Tetragonal Mo4PdSi5 from first principles

Mo4PdSi5 was derived from Ru4PdSi5 (P4/mmm; itself made from RuSi by substitution) by replacing Ru by Mo.

We optimised the atoms and lattice with plane-wave r2SCAN in our DFT code, keeping the symmetry. For comparison we relaxed it with the hybrid HSE06 (our DFT code), PBEsol (our DFT code) and the machine-learned potential PET-MAD-S 1.6.

Computing times, on virtual CPUs of a shared AMD EPYC server
Method | k-points | One run
r2SCAN (our DFT code) | 10×10×2 | 53 s on 1 CPU
r2SCAN (VASP) | 10×10×2 | not given
PBEsol (our DFT code) | 10×10×2 | 24 s on 1 CPU
MS-B86bl (VASP) | 10×10×2 | not given
r2SCAN+SOC (our DFT code) | 10×10×2 | 90 s on 1 CPU
HSE06 (our DFT code) | 10×10×2 | 50 s on 4 CPUs
PET-MAD-S 1.6 | n/a | under 1 s on 1 CPU
One run is the wall time to compute the 10-atom cell from scratch, at fixed geometry with those k-points, plus any analysis of its bands, orbitals and charges, which differs between methods.

A machine-learned potential finds that this structure, once disturbed, distorts and gains at least 72 meV per atom. HSE06 tends to make a metal's bands too wide and its moments too large, so a GGA is often nearer to measurement. The density of states is a broadened average over interpolated bands, and can be 20% or more from the value at the Fermi level itself.

Property | r2SCAN | HSE06 | PBEsol | PET-MAD-S 1.6
Formation energy (eV/atom) | −0.116 | −0.140 | −0.261 | −0.193
Volume per atom (Å³) | 13.92 | 13.82 | 13.76 | 13.75
Bulk modulus (GPa) | n/a | n/a | 212 | 193
Density of states at E_F (states/eV per atom) | 0.76 | 0.63 | 0.79 | n/a
Highest phonon at Γ (cm⁻¹) | n/a | n/a | 301 | 304

It has no band gap in r2SCAN, and the states at the Fermi level are mainly Mo d. It has none in HSE06 either.

At 0 K, PET-MAD-S 1.6 finds it unstable, with imaginary vibration in a supercell of 40 atoms (down to 74i cm⁻¹).

The crystal is tetragonal (P4/mmm). Its primitive cell in POSCAR format:
Mo4PdSi5
1.0
3.089 0 0
0 3.089 0
0 0 14.5863
Si Mo Pd
5 4 1
Direct
0.5 0.5 0
0.5 0.5 0.1994
0.5 0.5 0.3906
0.5 0.5 0.6094
0.5 0.5 0.8006
0 0 0.8999
0 0 0.1001
0 0 0.3002
0 0 0.6998
0 0 0.5